ScRhZn2 (I4/mmm)

ScRhZn2 was built from ScRhCu2 (I4/mmm) by replacing Cu by Zn.

Method
Structure relaxed by r2SCAN in our DFT code. Relaxed separately: PBEsol (our DFT code).

Computing times, on virtual CPUs of a shared AMD EPYC server
Method | k-points | One run
r2SCAN (our DFT code) | 11×11×11 | 35 s on 1 CPU
PBEsol (our DFT code) | 11×11×11 | 27 s on 1 CPU
MS2 (VASP) | 11×11×11 | not given
r2SCAN-L (VASP) | 11×11×11 | not given
HSE06 (our DFT code) | 9×9×9 | 40 s on 4 CPUs
One run is the wall time to compute the 4-atom cell from scratch, at fixed geometry with those k-points, plus any analysis of its bands, orbitals and charges, which differs between methods.

The plasma energy is the unscreened one, from the bands' slopes on the Fermi surface, which was sampled on a fine grid of its own, and not on the k-mesh. It is not the plasmon's energy, which is shifted by transitions between bands. Among metals that have been measured, Drude fits to optical data mostly come within 10% of such values for simple and noble metals. They are up to about 40% lower for transition metals and their compounds, and lower still for strongly correlated ones. The mean over directions is a root mean square. The resistivity is only the part that phonons cause in a perfect, ordered crystal, by the Boltzmann equation with harmonic phonons and no thermal expansion. In tests, half of 74 compounds measured 1.1 to 2 times r2SCAN's value, or 1.2 to 2.1 times PBEsol's, in part from their defects. A quarter measured more, carbides often several times as much, and a few about a third less than was computed. The mean over directions is the inverse of the mean conductivity, and is near a polycrystal's value.

Structure
The crystal is tetragonal (I4/mmm). Its primitive cell in POSCAR format:
ScRhZn2
1.0
-3.867 0 0
0 3.867 0
1.9335 -1.9335 -4.0558
Sc Zn Rh
1 2 1
Direct
0 0 0
0.75 0.25 0.5
0.25 0.75 0.5
0.5 0.5 0

Properties
Property | r2SCAN | PBEsol
Formation energy (eV/atom) | −0.619 | −0.578
Volume per atom (Å³) | 15.16 | 14.86
Resistivity from phonons at 300 K (mean over directions), in μΩ cm | n/a | 16.1
Drude plasma energy (mean over directions), in eV | 5.38 | 5.28

It has no band gap in r2SCAN. It has none in HSE06 either.

Stability
At 0 K, r2SCAN finds an imaginary vibration in a supercell of 256 atoms, which may only come from too few k-points, though PBEsol finds no imaginary vibration in a supercell of 256 atoms.